Crystal record: Mn3PtAu2Sb3 (P3m1)

Mn3PtAu2Sb3 was modelled from Mn3PtNi2Sb3 (P3m1; itself made from NiMnSb by substitution) by replacing Ni by Au.

VASP relaxed the cell in PBEsol, with PBE PAW potentials (Mn_pv, Sb, Pt, Au), a 500 eV cutoff, Gaussian smearing of 0.1 eV. That geometry also served for r2SCAN (our DFT code). A copy was also relaxed with the machine-learned potential PET-OMat-S.

Computing times, on virtual CPUs of a shared Intel Xeon (Granite Rapids) server
Method | k-points | One run
PBEsol (VASP) | 9×9×3 | not given
r2SCAN (our DFT code) | 9×9×3 | 4.1 min on 2 CPUs
PET-OMat-S | n/a | under 1 s on 1 CPU
One run is the wall time to compute the 9-atom cell from scratch, at fixed geometry with those k-points, plus any analysis of its bands, orbitals and charges, which differs between methods.

The density of states is a broadened average over interpolated bands, and can be 20% or more from the value at the Fermi level itself. The formation energy's elemental references include antiferromagnetic fcc Mn. The spins were started parallel, and another order may lie lower.

{"space_group": "P3m1 (No. 156)", "abc_angstrom": [4.439, 4.439, 10.889], "angles": [90, 90, 120], "sites": [["Mn", "1c", 0.6667, 0.3333, 0.0902], ["Mn", "1b", 0.3333, 0.6667, 0.4096], ["Mn", "1a", 0, 0, 0.7502], ["Au", "1a", 0, 0, 0.0043], ["Au", "1b", 0.3333, 0.6667, 0.6646], ["Sb", "1a", 0, 0, 0.2574], ["Sb", "1c", 0.6667, 0.3333, 0.5756], ["Sb", "1b", 0.3333, 0.6667, 0.9167], ["Pt", "1c", 0.6667, 0.3333, 0.3315]]}

At 0 K, PET-OMat-S finds no imaginary vibration in a supercell of 36 atoms.

Property | PBEsol | PET-OMat-S | r2SCAN
Formation energy (eV/atom) | −0.037 | −0.122 | n/a
Spin moment per atom (μB) | 1.52 | n/a | 1.56
Volume per atom (Å³) | 20.65 | 21.71 | n/a
Bulk modulus (GPa) | n/a | 88 | n/a
Density of states at E_F (states/eV per atom) | 0.31 | n/a | 0.15

It has no band gap in PBEsol.